Relaxed structures: InGaBi2

Films of InGaBi2 with (001) faces were cut to different thicknesses. Each has the bulk's composition, and bare surfaces. The in-plane lattice was held at the bulk's, and all atoms relaxed.

The (001) surface of InGaBi2 (P-4m2), 14.4 Å film, relaxed in PBEsol (VASP):
12
Lattice="4.7837 0 0 0 4.7837 0 0 0 26.4117" pbc="T T F"
Bi 0 2.392 6.624
Ga 0 0 8.36
In 2.392 2.392 8.365
Bi 2.392 0 10.258
Bi 0 2.392 11.337
Ga 0 0 13.206
In 2.392 2.392 13.206
Bi 2.392 0 15.075
Bi 0 2.392 16.153
In 2.392 2.392 18.046
Ga 0 0 18.052
Bi 2.392 0 19.788

The (001) surface of InGaBi2 (P-4m2), 19.2 Å film, relaxed in PBEsol (VASP):
16
Lattice="4.7837 0 0 0 4.7837 0 0 0 31.2047" pbc="T T F"
Bi 0 2.392 6.594
Ga 0 0 8.322
In 2.392 2.392 8.332
Bi 2.392 0 10.23
Bi 0 2.392 11.274
Ga 0 0 13.163
In 2.392 2.392 13.159
Bi 2.392 0 15.013
Bi 0 2.392 16.191
Ga 0 0 18.041
In 2.392 2.392 18.045
Bi 2.392 0 19.931
Bi 0 2.392 20.975
Ga 0 0 22.883
In 2.392 2.392 22.872
Bi 2.392 0 24.611
